Relaxed structures: MgCd2S3

One point defect at a time was put into MgCd2S3: S vacancy (site 1 of 6); S vacancy (site 3 of 6); Cd vacancy (site 2 of 4). The perfect cell has 36 atoms. Its lattice was held, and the atoms relaxed.

MgCd2S3 (Cm), relaxed in SOGGA (VASP):
{"group": "Cm", "cell": {"a": 14.974, "b": 4.089, "c": 9.668, "beta": 104.91}, "sites": [["Cd", "2a", 0.055, 0.5, 0.1116], ["Cd", "2a", 0.1122, 0.5, 0.7186], ["Cd", "2a", 0.2798, 0, 0.0552], ["Cd", "2a", 0.4429, 0.5, 0.3909], ["Mg", "2a", 0.2216, 0, 0.447], ["Mg", "2a", 0.3875, 0.5, 0.7778], ["S", "2a", 0.0124, 0, 0.6564], ["S", "2a", 0.0723, 0, 0.2683], ["S", "2a", 0.182, 0.5, 0.9842], ["S", "2a", 0.2402, 0.5, 0.5925], ["S", "2a", 0.3443, 0, 0.3215], ["S", "2a", 0.4038, 0, 0.922]]}

A neutral S vacancy (site 1 of 6) in MgCd2S3 (Cm), 36-atom cell, relaxed in r2SCAN (our DFT code):
35
Lattice="-2.5434 0 9.4254 -7.5651 -6.1746 -0.0061 7.5651 -6.1746 0.0061" pbc="T T T"
Cd 4.037 -8.211 0.545
Cd -3.462 -6.175 0.517
Cd 4.037 -4.138 0.545
Cd 0.637 -6.175 0.947
Cd 0.527 -10.29 1.068
Cd 0.527 -2.059 1.068
S 0.377 -8.198 2.529
S 0.377 -4.151 2.529
S -7.199 -6.175 2.569
S -3.219 -6.175 3.04
S -3.276 -10.304 3.091
S -3.276 -2.045 3.091
Cd -1.897 -8.234 3.738
Cd 5.663 -6.175 3.717
Cd -1.897 -4.116 3.738
Mg 2.11 -8.276 4.248
Mg -5.366 -6.175 4.225
Mg 2.11 -4.073 4.248
S -5.448 -8.222 5.625
S -5.448 -4.127 5.625
S -1.36 -8.109 6.199
S -9.159 -6.175 6.225
S -1.36 -4.24 6.199
Cd 0.617 -6.175 6.366
Cd -0.195 -10.267 6.793
Cd -0.195 -2.083 6.793
Mg -3.581 -8.198 7.291
Mg -3.581 -4.152 7.291
Mg 3.818 -6.175 7.429
S -3.834 -10.254 8.682
S -3.806 -6.175 8.674
S -3.834 -2.095 8.682
S 0.296 -6.175 9.096
S -7.344 -8.224 9.295
S -7.344 -4.125 9.295

A neutral S vacancy (site 1 of 6) in MgCd2S3 (Cm), 36-atom cell, relaxed in PBEsol (our DFT code):
35
Lattice="-2.5214 0 9.3577 -7.5094 -6.1405 -0.0087 7.5094 -6.1405 0.0087" pbc="T T T"
Cd 4.01 -8.169 0.548
Cd -3.439 -6.14 0.51
Cd 4.01 -4.112 0.548
Cd 0.635 -6.14 0.941
Cd 0.527 -10.235 1.06
Cd 0.527 -2.046 1.06
S 0.37 -8.15 2.495
S -7.157 -6.14 2.533
S 0.37 -4.131 2.495
S -3.181 -6.14 3.012
S -3.247 -10.247 3.069
S -3.247 -2.034 3.069
Cd -1.881 -8.192 3.699
Cd 5.618 -6.14 3.691
Cd -1.881 -4.089 3.699
Mg 2.079 -8.192 4.244
Mg -5.33 -6.14 4.188
Mg 2.079 -4.089 4.244
S -5.411 -8.182 5.589
S -5.411 -4.099 5.589
S -1.318 -8.061 6.141
S -1.318 -4.22 6.141
S -9.084 -6.14 6.175
Cd 0.584 -6.14 6.344
Cd -0.188 -10.219 6.746
Cd -0.188 -2.062 6.746
Mg -3.543 -8.155 7.239
Mg -3.543 -4.126 7.239
Mg 3.753 -6.14 7.358
S -3.803 -10.197 8.632
S -3.772 -6.14 8.622
S -3.803 -2.084 8.632
S 0.306 -6.14 9.029
S -7.284 -8.18 9.227
S -7.284 -4.101 9.227

A neutral S vacancy (site 1 of 6) in MgCd2S3 (Cm), 36-atom cell, relaxed in SOGGA (VASP):
35
Lattice="-2.5066 0 9.3378 -7.4871 -6.1329 -0.0145 7.4871 -6.1329 0.0145" pbc="T T T"
Cd -3.428 -6.133 0.508
Cd 4.003 -8.16 0.553
Cd 4.003 -4.105 0.553
Cd 0.632 -6.133 0.942
Cd 0.525 -10.224 1.057
Cd 0.525 -2.042 1.057
S 0.377 -8.14 2.492
S -7.131 -6.133 2.523
S 0.377 -4.125 2.492
S -3.166 -6.133 3.005
S -3.238 -10.235 3.063
S -3.238 -2.031 3.063
Cd -1.872 -8.185 3.688
Cd 5.604 -6.133 3.69
Cd -1.872 -4.081 3.688
Mg -5.311 -6.133 4.177
Mg 2.073 -8.162 4.253
Mg 2.073 -4.104 4.253
S -5.385 -8.175 5.57
S -5.385 -4.09 5.57
S -1.303 -8.048 6.128
S -1.303 -4.217 6.128
S -9.057 -6.133 6.159
Cd 0.568 -6.133 6.345
Cd -0.181 -10.21 6.73
Cd -0.181 -2.056 6.73
Mg -3.527 -8.146 7.221
Mg -3.527 -4.12 7.221
Mg 3.721 -6.133 7.328
S -3.782 -10.187 8.605
S -3.75 -6.133 8.597
S -3.782 -2.079 8.605
S 0.317 -6.133 9.009
S -7.252 -8.17 9.201
S -7.252 -4.096 9.201

A neutral S vacancy (site 3 of 6) in MgCd2S3 (Cm), 36-atom cell, relaxed in r2SCAN (our DFT code):
35
Lattice="-2.5434 0 9.4254 -7.5651 -6.1746 -0.0061 7.5651 -6.1746 0.0061" pbc="T T T"
Cd 4.059 -8.233 0.492
Cd -3.561 -6.122 0.484
Cd 4.004 -4.169 0.49
Cd 0.523 -2.058 1.108
Cd 0.351 -9.823 1.262
Cd 0.351 -6.643 1.262
S -7.115 -6.026 2.476
S 0.45 -4.265 2.482
S -3.109 -10.236 2.987
S -3.109 -6.23 2.987
S -3.128 -2.058 3.033
Cd -1.435 -8.233 3.224
Cd 5.77 -6.123 3.675
Cd -1.795 -4.168 3.669
Mg -5.298 -6.174 4.149
Mg 2.267 -4.117 4.155
Mg 2.581 -8.233 4.566
S -5.472 -8.233 5.507
S -5.438 -4.158 5.646
S 2.127 -6.133 5.652
S -1.472 -8.233 5.91
S -9.064 -6.165 6.189
S -1.499 -4.126 6.195
Cd -0.204 -10.232 6.827
Cd -0.204 -6.234 6.827
Cd -0.13 -2.058 6.773
Mg -3.657 -8.233 7.187
Mg 3.922 -6.123 7.405
Mg -3.644 -4.168 7.399
S -3.842 -10.217 8.68
S -3.842 -6.248 8.68
S -3.824 -2.058 8.695
S -7.368 -8.233 9.278
S 0.068 -10.226 9.363
S 0.068 -6.239 9.363

A neutral S vacancy (site 3 of 6) in MgCd2S3 (Cm), 36-atom cell, relaxed in PBEsol (our DFT code):
35
Lattice="-2.5214 0 9.3577 -7.5094 -6.1405 -0.0087 7.5094 -6.1405 0.0087" pbc="T T T"
Cd 4.023 -8.187 0.492
Cd -3.535 -6.09 0.485
Cd 3.974 -4.144 0.494
Cd 0.52 -2.047 1.099
Cd 0.352 -9.775 1.255
Cd 0.352 -6.6 1.255
S -7.071 -5.994 2.44
S 0.438 -4.24 2.449
S -3.062 -10.172 2.964
S -3.062 -6.203 2.964
S -3.101 -2.047 3.005
Cd -1.4 -8.187 3.195
Cd 5.725 -6.095 3.648
Cd -1.785 -4.139 3.639
Mg -5.26 -6.142 4.112
Mg 2.249 -4.093 4.121
Mg 2.504 -8.187 4.493
S -5.437 -8.187 5.474
S 2.1 -6.094 5.617
S -5.409 -4.14 5.609
S -1.437 -8.187 5.854
S -8.983 -6.131 6.135
S -1.474 -4.103 6.144
Cd -0.13 -2.047 6.73
Cd -0.2 -10.178 6.783
Cd -0.2 -6.197 6.783
Mg -3.617 -8.187 7.138
Mg -3.615 -4.143 7.349
Mg 3.894 -6.092 7.358
S -3.809 -10.157 8.638
S -3.809 -6.217 8.638
S -3.796 -2.047 8.65
S -7.308 -8.187 9.214
S 0.07 -10.173 9.302
S 0.07 -6.202 9.302

A neutral S vacancy (site 3 of 6) in MgCd2S3 (Cm), 36-atom cell, relaxed in SOGGA (VASP):
35
Lattice="-2.5066 0 9.3378 -7.4871 -6.1329 -0.0145 7.4871 -6.1329 0.0145" pbc="T T T"
Cd 4.013 -8.177 0.492
Cd -3.52 -6.082 0.483
Cd 3.967 -4.139 0.498
Cd 0.518 -2.044 1.1
Cd 0.354 -9.764 1.259
Cd 0.354 -6.591 1.259
S -7.046 -5.986 2.429
S 0.441 -4.236 2.444
S -3.045 -10.154 2.958
S -3.045 -6.2 2.958
S -3.097 -2.044 2.996
Cd -1.383 -8.177 3.193
Cd 5.707 -6.091 3.646
Cd -1.781 -4.131 3.632
Mg -5.24 -6.136 4.101
Mg 2.247 -4.086 4.115
Mg 2.469 -8.177 4.467
S -5.412 -8.177 5.459
S 2.096 -6.085 5.604
S -5.391 -4.136 5.589
S -1.428 -8.177 5.84
S -8.953 -6.125 6.117
S -1.466 -4.097 6.131
Cd -0.124 -2.044 6.719
Cd -0.197 -10.167 6.772
Cd -0.197 -6.188 6.772
Mg -3.599 -8.177 7.124
Mg 3.883 -6.085 7.343
Mg -3.604 -4.136 7.328
S -3.783 -10.145 8.619
S -3.783 -6.209 8.619
S -3.774 -2.044 8.626
S -7.275 -8.177 9.192
S 0.077 -6.192 9.286
S -7.41 -4.029 9.272

A neutral Cd vacancy (site 2 of 4) in MgCd2S3 (Cm), 36-atom cell, spin-polarized, relaxed in r2SCAN (our DFT code):
35
Lattice="-2.5434 0 9.4254 -7.5651 -6.1746 -0.0061 7.5651 -6.1746 0.0061" pbc="T T T"
Cd -3.494 -6.175 0.525
Cd 4.108 -8.211 0.558
Cd 4.108 -4.138 0.558
Cd 0.542 -6.175 1.047
Cd 0.509 -10.311 1.085
Cd 0.509 -2.038 1.085
S 0.426 -8.226 2.548
S -7.133 -6.175 2.546
S 0.426 -4.123 2.548
S -3.148 -10.327 3.033
S -3.179 -6.175 3.041
S -3.148 -2.022 3.033
Cd -1.86 -8.279 3.681
Cd -1.86 -4.07 3.681
Mg 2.259 -8.221 4.205
Mg -5.363 -6.175 4.234
Mg 2.259 -4.128 4.205
S -5.429 -8.246 5.587
S 2.129 -6.175 5.582
S -5.429 -4.103 5.587
S -9.042 -6.175 6.135
S -1.496 -8.227 6.194
S -1.496 -4.123 6.194
Cd -0.147 -10.306 6.742
Cd -0.147 -2.043 6.742
Cd -0.116 -6.175 6.759
Mg -3.679 -8.234 7.326
Mg 3.906 -6.175 7.291
Mg -3.679 -4.116 7.326
S -3.806 -10.297 8.668
S -3.825 -6.175 8.684
S -3.806 -2.052 8.668
S -7.338 -8.243 9.275
S 0.24 -6.175 9.269
S -7.338 -4.106 9.275

A neutral Cd vacancy (site 2 of 4) in MgCd2S3 (Cm), 36-atom cell, spin-polarized, relaxed in PBEsol (our DFT code):
35
Lattice="-2.5214 0 9.3577 -7.5094 -6.1405 -0.0087 7.5094 -6.1405 0.0087" pbc="T T T"
Cd -3.469 -6.14 0.519
Cd 4.084 -8.171 0.576
Cd 4.084 -4.11 0.576
Cd 0.545 -6.14 1.044
Cd 0.525 -10.291 1.091
Cd 0.525 -1.99 1.091
S 0.413 -8.188 2.507
S -7.159 -6.14 2.544
S 0.413 -4.092 2.507
S -3.1 -10.301 3.022
S -3.136 -6.14 3.011
S -3.1 -1.98 3.022
Cd -1.854 -8.245 3.639
Cd -1.854 -4.036 3.639
Mg 2.241 -8.181 4.168
Mg -5.349 -6.14 4.163
Mg 2.241 -4.1 4.168
S -5.399 -8.194 5.545
S 2.105 -6.14 5.549
S -5.399 -4.087 5.545
S -8.978 -6.14 6.048
S -1.467 -8.186 6.136
S -1.467 -4.095 6.136
Cd -0.153 -10.272 6.695
Cd -0.116 -6.14 6.716
Cd -0.153 -2.009 6.695
Mg -3.65 -8.19 7.276
Mg 3.89 -6.14 7.25
Mg -3.65 -4.091 7.276
S -3.769 -10.239 8.63
S -3.787 -6.14 8.636
S -3.769 -2.042 8.63
S -7.269 -8.201 9.204
S 0.251 -6.14 9.209
S -7.269 -4.08 9.204

A neutral Cd vacancy (site 2 of 4) in MgCd2S3 (Cm), 36-atom cell, spin-polarized, relaxed in SOGGA (VASP) (doubtful):
35
Lattice="-2.5066 0 9.3378 -7.4871 -6.1329 -0.0145 7.4871 -6.1329 0.0145" pbc="T T T"
Cd -3.458 -6.133 0.515
Cd 4.075 -8.163 0.585
Cd 4.075 -4.103 0.585
Cd 0.546 -6.133 1.043
Cd 0.524 -10.284 1.096
Cd 0.524 -1.982 1.096
S 0.416 -8.179 2.504
S -7.163 -6.133 2.549
S 0.416 -4.087 2.504
S -3.075 -10.307 3.02
S -3.129 -6.133 3.003
S -3.075 -1.959 3.02
Cd -1.853 -8.237 3.63
Cd -1.853 -4.029 3.63
Mg -5.341 -6.133 4.148
Mg 2.243 -8.17 4.161
Mg 2.243 -4.096 4.161
S -5.377 -8.184 5.526
S 2.106 -6.133 5.538
S -5.377 -4.082 5.526
S -8.951 -6.133 6.005
S -1.458 -8.177 6.123
S -1.458 -4.089 6.123
Cd -0.151 -10.264 6.68
Cd -0.111 -6.133 6.702
Cd -0.151 -2.001 6.68
Mg 3.886 -6.133 7.238
Mg -3.637 -8.181 7.259
Mg -3.637 -4.085 7.259
S -3.746 -10.227 8.609
S -3.766 -6.133 8.614
S -3.746 -2.038 8.609
S -7.24 -8.192 9.179
S 0.264 -6.133 9.192
S -7.24 -4.074 9.179
